Hexagonal ScAgNiGa from first principles

This crystal was modelled from ScPtNiGa (P63mc) by replacing Pt by Ag.

How was it computed?
VASP relaxed the cell in r2SCAN, with PBE PAW potentials (Sc_sv, Ni, Ga_d, Ag), a 450 eV cutoff, Gaussian smearing of 0.1 eV. That geometry also served for the hybrid HSE06 (VASP). A copy was also relaxed with PBEsol (VASP) and the machine-learned potential PET-OMat-S.

Computing times, on virtual CPUs of a shared Intel Xeon server
Method | k-points | One run
r2SCAN (VASP) | 10×10×5 | 4 min on 4 CPUs
PBEsol (VASP) | 10×10×5 | 2.7 min on 1 CPU
HSE06 (VASP) | 8×8×4 | 16 min on 16 CPUs
PET-OMat-S | n/a | under 1 s on 1 CPU
One run is the wall time to compute the 8-atom cell from scratch, at fixed geometry with those k-points, plus any analysis of its bands, orbitals and charges, which differs between methods. HSE06 (VASP) takes its exact exchange from every second k-point along each axis.

The properties listed below are for a state with no moment on Ni. HSE06 tends to make a metal's bands too wide and its moments too large, so a GGA is often nearer to measurement. The density of states is a broadened average over interpolated bands, and can be 20% or more from the value at the Fermi level itself.

What does the calculation predict?
Formation energy (eV/atom): r2SCAN gives −0.416, PBEsol gives −0.438, PET-OMat-S gives −0.402
Volume per atom (Å³): r2SCAN gives 16.35, PBEsol gives 15.97, PET-OMat-S gives 16.73
Bulk modulus (GPa): PET-OMat-S gives 104
Density of states at E_F (states/eV per atom): r2SCAN gives 0.52, HSE06 gives 0.36, PBEsol gives 0.56

It has no band gap in r2SCAN. It has none in HSE06 either.

What is known of its stability?
At 0 K, PET-OMat-S finds no imaginary vibration in a supercell of 32 atoms.

Where are the atoms?
data_ScAgNiGa
_symmetry_space_group_name_H-M 'P63mc'
_symmetry_Int_Tables_number 186
_cell_length_a 4.214
_cell_length_b 4.214
_cell_length_c 8.506
_cell_angle_alpha 90
_cell_angle_beta 90
_cell_angle_gamma 120
loop_
_atom_site_label
_atom_site_fract_x
_atom_site_fract_y
_atom_site_fract_z
Sc1 0.6667 0.3333 0.486
Ni1 0.3333 0.6667 0.3255
Ga1 0 0 0.2858
Ag1 0.6667 0.3333 0.1529